Relaxed structures: Ti5GaSi2

One point defect at a time was put into Ti5GaSi2: Si vacancy; Ga-on-Ti antisite (11-fold site). The perfect cell has 32 atoms. Its lattice was held, and the atoms relaxed.

Ti5GaSi2 (I4/mcm), relaxed in r2SCAN+D3(BJ)-ATM:
{"group": "I4/mcm", "cell": {"a": 6.592, "c": 11.358}, "sites": [["Ga", "4a", 0, 0, 0.25], ["Si", "8h", 0.1317, 0.3683, 0], ["Ti", "4c", 0, 0, 0], ["Ti", "16l", 0.1615, 0.3385, 0.3493]]}

A neutral Si vacancy in Ti5GaSi2 (I4/mcm), 32-atom cell, relaxed in r2SCAN:
{"group": "Amm2", "cell": {"a": 9.354, "b": 11.419, "c": 9.354}, "sites": [["Ga", "8f", 0.2509, 0.2496, 0.5001], ["Si", "2a", 0, 0, 0.121], ["Si", "2a", 0, 0, 0.384], ["Si", "2b", 0.5, 0, 0.8897], ["Si", "4c", 0.1334, 0, 0.7479], ["Si", "4c", 0.3691, 0, 0.2501], ["Ti", "4c", 0.2477, 0, 0.0019], ["Ti", "4c", 0.2574, 0, 0.5006], ["Ti", "4d", 0, 0.1489, 0.9116], ["Ti", "4d", 0, 0.1504, 0.5874], ["Ti", "4e", 0.5, 0.1538, 0.0929], ["Ti", "4e", 0.5, 0.1605, 0.3947], ["Ti", "8f", 0.1643, 0.1505, 0.252], ["Ti", "8f", 0.3443, 0.1463, 0.7513]]}

A neutral Si vacancy in Ti5GaSi2 (I4/mcm), 32-atom cell, relaxed in PBEsol:
{"group": "Amm2", "cell": {"a": 9.303, "b": 11.292, "c": 9.303}, "sites": [["Ga", "8f", 0.2509, 0.2496, 0.5001], ["Si", "2a", 0, 0, 0.1202], ["Si", "2a", 0, 0, 0.385], ["Si", "2b", 0.5, 0, 0.8904], ["Si", "4c", 0.1341, 0, 0.748], ["Si", "4c", 0.3681, 0, 0.2498], ["Ti", "4c", 0.2477, 0, 0.0015], ["Ti", "4c", 0.2584, 0, 0.501], ["Ti", "4d", 0, 0.1498, 0.9118], ["Ti", "4d", 0, 0.1513, 0.5877], ["Ti", "4e", 0.5, 0.1544, 0.0929], ["Ti", "4e", 0.5, 0.1605, 0.3956], ["Ti", "8f", 0.1638, 0.1516, 0.2518], ["Ti", "8f", 0.3448, 0.1472, 0.7508]]}

A neutral Si vacancy in Ti5GaSi2 (I4/mcm), 32-atom cell, relaxed in r2SCAN+D3(BJ)-ATM:
{"group": "Amm2", "cell": {"a": 9.322, "b": 11.358, "c": 9.322}, "sites": [["Ga", "8f", 0.2509, 0.2497, 0.5001], ["Si", "2a", 0, 0, 0.121], ["Si", "2a", 0, 0, 0.3841], ["Si", "2b", 0.5, 0, 0.8901], ["Si", "4c", 0.1334, 0, 0.7478], ["Si", "4c", 0.3689, 0, 0.25], ["Ti", "4c", 0.2477, 0, 0.0018], ["Ti", "4c", 0.2579, 0, 0.5008], ["Ti", "4d", 0, 0.1492, 0.9116], ["Ti", "4d", 0, 0.1508, 0.5876], ["Ti", "4e", 0.5, 0.1541, 0.093], ["Ti", "4e", 0.5, 0.1603, 0.3953], ["Ti", "8f", 0.1641, 0.151, 0.2519], ["Ti", "8f", 0.3446, 0.1463, 0.7509]]}

A neutral Ga-on-Ti antisite (11-fold site) in Ti5GaSi2 (I4/mcm), 32-atom cell, relaxed in r2SCAN:
32
Lattice="3.307 3.307 -5.7093 3.307 3.307 5.7093 6.6141 -6.6141 0" pbc="T T T"
Ti 8.81 -1.111 -4.039
Ti 4.387 1.08 -4.003
Ga 9.943 -3.283 -2.86
Ga 6.638 0.022 -2.86
Ti 7.71 -2.211 -1.71
Ti 10.998 -1.09 -1.687
Ti 4.39 -1.049 -1.736
Ti 2.258 1.083 -1.736
Ti 8.831 1.077 -1.687
Ti 5.552 2.245 -1.743
Si 7.482 -4.193 -0.051
Si 5.728 -2.439 -0.051
Ti 9.911 -3.293 0.035
Si 2.444 -0.863 -0.024
Si 9.063 -0.858 0.046
Ti 6.628 -0.01 0.035
Si 4.187 0.88 -0.024
Si 10.799 0.878 -0.043
Si 7.478 2.446 0
Si 5.753 4.171 0
Ti 4.372 -1.057 1.699
Ti 11.07 -1.02 1.706
Ti 2.25 1.065 1.699
Ti 8.901 1.149 1.706
Ti 5.538 2.231 1.702
Ga 7.43 -2.491 2
Ga 6.611 0.041 2.873
Ga 3.348 3.304 2.873
Ti 8.846 -1.075 3.952
Ti 4.369 1.062 3.984
Ti 9.917 -3.299 5.682
Ti 6.623 -0.004 5.682

A neutral Ga-on-Ti antisite (11-fold site) in Ti5GaSi2 (I4/mcm), 32-atom cell, relaxed in PBEsol:
32
Lattice="3.2892 3.2892 -5.6461 3.2892 3.2892 5.6461 6.5784 -6.5784 0" pbc="T T T"
Ti 8.764 -1.104 -3.982
Ti 4.362 1.073 -3.95
Ga 9.89 -3.264 -2.824
Ga 6.604 0.022 -2.824
Ti 7.667 -2.201 -1.695
Ti 10.939 -1.078 -1.679
Ti 4.364 -1.042 -1.727
Ti 2.247 1.075 -1.727
Ti 8.79 1.071 -1.679
Ti 5.525 2.236 -1.736
Si 7.447 -4.184 -0.054
Si 5.684 -2.421 -0.054
Ti 9.858 -3.278 0.035
Si 2.423 -0.866 -0.027
Si 9.007 -0.861 0.049
Ti 6.589 -0.009 0.035
Si 4.171 0.882 -0.029
Si 10.745 0.877 -0.039
Si 7.441 2.425 0.001
Si 5.714 4.152 0.001
Ti 4.342 -1.046 1.692
Ti 11.011 -1.012 1.699
Ti 2.243 1.053 1.692
Ti 8.855 1.143 1.699
Ti 5.508 2.218 1.694
Ga 7.404 -2.463 1.958
Ga 6.579 0.039 2.843
Ga 3.328 3.289 2.843
Ti 8.799 -1.069 3.903
Ti 4.341 1.052 3.928
Ti 9.863 -3.285 5.624
Ti 6.583 -0.005 5.624

A neutral Ga-on-Ti antisite (11-fold site) in Ti5GaSi2 (I4/mcm), 32-atom cell, relaxed in r2SCAN+D3(BJ)-ATM:
32
Lattice="3.296 3.296 -5.6792 3.296 3.296 5.6792 6.5919 -6.5919 0" pbc="T T T"
Ti 8.783 -1.105 -4.012
Ti 4.371 1.075 -3.978
Ga 9.909 -3.272 -2.842
Ga 6.616 0.021 -2.842
Ti 7.684 -2.204 -1.702
Ti 10.96 -1.082 -1.683
Ti 4.374 -1.046 -1.73
Ti 2.25 1.078 -1.73
Ti 8.806 1.072 -1.683
Ti 5.534 2.238 -1.738
Si 7.457 -4.181 -0.05
Si 5.707 -2.431 -0.05
Ti 9.877 -3.283 0.036
Si 2.435 -0.861 -0.024
Si 9.032 -0.856 0.046
Ti 6.605 -0.011 0.036
Si 4.173 0.877 -0.025
Si 10.764 0.876 -0.039
Si 7.453 2.436 -0.001
Si 5.732 4.157 -0.001
Ti 4.356 -1.054 1.695
Ti 11.032 -1.017 1.702
Ti 2.242 1.06 1.695
Ti 8.871 1.144 1.702
Ti 5.52 2.224 1.697
Ga 7.413 -2.475 1.976
Ga 6.59 0.039 2.857
Ga 3.334 3.294 2.857
Ti 8.816 -1.072 3.929
Ti 4.354 1.058 3.958
Ti 9.884 -3.288 5.654
Ti 6.599 -0.004 5.654
